Orthorhombic Li8BaSrB4O12 from first principles

Li8BaSrB4O12 was modelled from Li4CaB2O6 (Pnnm) by replacing 50% of the Ca by Sr in an ordered pattern, then replacing Ca by Ba.

Structure relaxed by PBE in the program Quantum ESPRESSO. Also run on that structure: the hybrid HSE06@PBE (GPAW). Relaxed separately: the machine-learned potential MACE-MPA-0.

Computing times, on virtual CPUs of a shared server
Method | k-points | One run
PBE (Quantum ESPRESSO) | 3×2×6 | 2.7 min on 8 CPUs
SCAN (VASP) | 3×2×6 | not given
HSE06@PBE (GPAW) | 2×1×3 | not given
MACE-MPA-0 | n/a | under 1 s on 1 CPU
One run is the wall time to compute the 26-atom cell from scratch, at fixed geometry with those k-points, plus any analysis of its bands, orbitals and charges, which differs between methods.

data_Li8BaSrB4O12
_symmetry_space_group_name_H-M 'Cmmm'
_symmetry_Int_Tables_number 65
_cell_length_a 12.627
_cell_length_b 12.991
_cell_length_c 3.612
_cell_angle_alpha 90
_cell_angle_beta 90
_cell_angle_gamma 90
loop_
_atom_site_label
_atom_site_fract_x
_atom_site_fract_y
_atom_site_fract_z
Li1 0.1502 0.3465 0
Li2 0.1591 0.1561 0.5
B1 0 0.2522 0.5
B2 0.2567 0 0
O1 0.0968 0.3036 0.5
O2 0.204 0.0944 0
O3 0.3672 0 0
O4 0 0.1454 0.5
Sr1 0 0.5 0.5
Ba1 0 0 0

Property | Method and value
Band gap (eV) | PBE gives 4.10, HSE06@PBE gives 5.73
Formation energy (eV/atom) | PBE gives −2.421, MACE-MPA-0 gives −2.538
Volume per atom (Å³) | PBE gives 11.39, MACE-MPA-0 gives 11.54
Bulk modulus (GPa) | MACE-MPA-0 gives 66
Harmonic-mean electron mass (m_e) | PBE gives 0.612
Harmonic-mean hole mass (m_e) | PBE gives 2.37

In PBE the gap is direct; the valence edge is mainly O p.

At 0 K, MACE-MPA-0 finds no imaginary vibration in a supercell of 52 atoms.